Trigonal ZrNb2MoS8 from first principles

The starting structure is that of MoS2 (P6_3/mmc), with 1/2 of the Mo replaced by Nb and 1/4 of the Mo replaced by Zr in one ordered arrangement.

Method
r2SCAN+D3(BJ): meta-GGA DFT (VASP), gave the structure
rev-vdW-DF2: plane-wave DFT (VASP), relaxed for itself
LDA: plane-wave DFT (GPAW), at the r2SCAN+D3(BJ) geometry

Computing times, on virtual CPUs of a shared Intel Xeon server
Method | k-points | One run
r2SCAN+D3(BJ) (VASP) | 11×11×1 | not given
r2SCAN+D3(BJ) (GPAW) | 11×11×1 | 3.1 min on 8 CPUs
rev-vdW-DF2 (VASP) | 11×11×1 | not given
LDA (GPAW) | 11×11×1 | 2.8 min on 2 CPUs
SCAN (VASP) | 11×11×1 | not given
One run is the wall time to compute the 12-atom cell from scratch, at fixed geometry with those k-points, plus any analysis of its bands, orbitals and charges, which differs between methods.

The formation energy's elemental references include the S8 molecule. The density of states is a broadened average over interpolated bands, and can be 20% or more from the value at the Fermi level itself.

Structure
The crystal is trigonal, P3m1 (No. 156), with a = 3.346 Å, c = 24.473 Å. Its sites are S 1c (2/3, 1/3, 0.3095), 1b (1/3, 2/3, 0.1865), 1c (2/3, 1/3, 0.4420), 1b (1/3, 2/3, 0.0602), 1c (2/3, 1/3, 0.8111), 1b (1/3, 2/3, 0.6879), 1c (2/3, 1/3, 0.9374), 1b (1/3, 2/3, 0.5654); Zr 1b (1/3, 2/3, 0.3755); Nb 1c (2/3, 1/3, 0.1233), 1b (1/3, 2/3, 0.8745); Mo 1c (2/3, 1/3, 0.6267).

Properties
Method | Formation energy (eV/atom) | Volume per atom (Å³) | Density of states within 0.4 eV of E_F (states/eV per atom)
r2SCAN+D3(BJ) | −1.261 | 19.78 | 0.42
rev-vdW-DF2 | −1.200 | 19.67 | 0.46
LDA | n/a | n/a | 0.47

It has no band gap in r2SCAN+D3(BJ), and the states at the Fermi level are mainly Nb d. The tight-binding model GFN1-xTB disagrees on the density of states within 0.4 eV of E_F, giving 0.65 states/eV per atom. The hybrid HSE06+D3(BJ) in the program VASP has no result, as it failed a test of convergence.